Relaxed structures: In2Ga2PSb3

The amount of Pb in In2Ga2PSb3 was varied, by putting it in place of one Ga atom (next to 3 P and 1 Sb) in cells of 32 and 16 atoms. In each cell the atoms and the lattice relaxed.

In2Ga2PSb3 (R3m), relaxed in PBEsol (VASP):
{"group": "R3m", "cell": {"a": 4.352, "c": 42.993}, "sites": [["Ga", "3a", 0, 0, 0.2515], ["Ga", "3a", 0, 0, 0.7449], ["In", "3a", 0, 0, 0.0057], ["In", "3a", 0, 0, 0.4992], ["P", "3a", 0, 0, 0.0648], ["Sb", "3a", 0, 0, 0.3127], ["Sb", "3a", 0, 0, 0.5645], ["Sb", "3a", 0, 0, 0.8067]]}

In2Ga2PSb3 (R3m), relaxed in r2SCAN (VASP):
{"group": "R3m", "cell": {"a": 4.376, "c": 43.175}, "sites": [["Ga", "3a", 0, 0, 0.2515], ["Ga", "3a", 0, 0, 0.7454], ["In", "3a", 0, 0, 0.0053], ["In", "3a", 0, 0, 0.4991], ["P", "3a", 0, 0, 0.0644], ["Sb", "3a", 0, 0, 0.3127], ["Sb", "3a", 0, 0, 0.5646], ["Sb", "3a", 0, 0, 0.8069]]}

Pb substituting for Ga (next to 3 P and 1 Sb) in In2Ga2PSb3 (R3m), 12.5% Pb, relaxed in PBEsol (VASP):
{"group": "R3m", "cell": {"a": 8.8, "c": 42.94}, "sites": [["Ga", "3a", 0, 0, 0.2503], ["Ga", "9b", 0.0002, 0.5001, 0.2479], ["Ga", "9b", 0.008, 0.504, 0.7546], ["In", "3a", 0, 0, 0.0002], ["In", "3a", 0, 0, 0.4935], ["In", "9b", 0.0018, 0.5009, 0.0007], ["In", "9b", 0.1702, 0.3404, 0.8288], ["P", "3a", 0, 0, 0.4343], ["P", "9b", 0.1831, 0.3661, 0.7699], ["Pb", "3a", 0, 0, 0.759], ["Sb", "3a", 0, 0, 0.1896], ["Sb", "3a", 0, 0, 0.691], ["Sb", "3a", 0, 0, 0.9345], ["Sb", "9b", 0.0007, 0.5003, 0.1862], ["Sb", "9b", 0.0015, 0.5008, 0.6927], ["Sb", "9b", 0.1673, 0.3346, 0.2685]]}

Pb substituting for Ga (next to 3 P and 1 Sb) in In2Ga2PSb3 (R3m), 12.5% Pb, relaxed in r2SCAN (VASP):
{"group": "R3m", "cell": {"a": 8.849, "c": 43.144}, "sites": [["Ga", "3a", 0, 0, 0.7499], ["Ga", "9b", 0.1667, 0.3333, 0.0853], ["Ga", "9b", 0.171, 0.3421, 0.579], ["In", "3a", 0, 0, 0.5061], ["In", "3a", 0, 0, 0.9997], ["In", "9b", 0.0067, 0.5034, 0.5042], ["In", "9b", 0.1681, 0.3362, 0.3327], ["P", "3a", 0, 0, 0.5652], ["P", "9b", 0.0325, 0.5163, 0.5632], ["Pb", "3a", 0, 0, 0.242], ["Sb", "3a", 0, 0, 0.0654], ["Sb", "3a", 0, 0, 0.3099], ["Sb", "3a", 0, 0, 0.8105], ["Sb", "9b", 0.0008, 0.5004, 0.0649], ["Sb", "9b", 0.167, 0.3339, 0.147], ["Sb", "9b", 0.1674, 0.3347, 0.6408]]}

Pb substituting for Ga (next to 3 P and 1 Sb) in In2Ga2PSb3 (R3m), 25% Pb, relaxed in PBEsol (VASP):
16
Lattice="2.2232 3.8507 0 -2.2232 3.8507 0 0 2.5671 28.8963" pbc="T T T"
In 0 7.701 0.014
Sb 0 5.134 1.057
Ga 0 5.134 3.711
Sb 0 2.567 4.529
In 0 2.567 7.351
Sb 0 7.701 8.383
Ga 0 7.701 11.04
P 0 5.134 11.601
In 0 5.134 14.145
Sb 0 2.567 15.205
Ga 0 2.567 17.842
Sb 0 7.701 18.675
In 0 7.701 21.492
Sb 0 5.134 22.56
Pb 0 5.134 25.53
P 0 2.567 26.364

Pb substituting for Ga (next to 3 P and 1 Sb) in In2Ga2PSb3 (R3m), 25% Pb, relaxed in r2SCAN (VASP):
16
Lattice="2.2339 3.8692 0 -2.2339 3.8692 0 0 2.5795 29.0842" pbc="T T T"
In 0 7.738 0.022
Sb 0 5.159 1.067
Ga 0 5.159 3.726
Sb 0 2.579 4.56
In 0 2.579 7.397
Sb 0 7.738 8.43
Ga 0 7.738 11.091
P 0 5.159 11.692
In 0 5.159 14.25
Sb 0 2.579 15.305
Ga 0 2.579 17.952
Sb 0 7.738 18.795
In 0 7.738 21.628
Sb 0 5.159 22.698
Pb 0 5.159 25.695
P 0 2.579 26.551
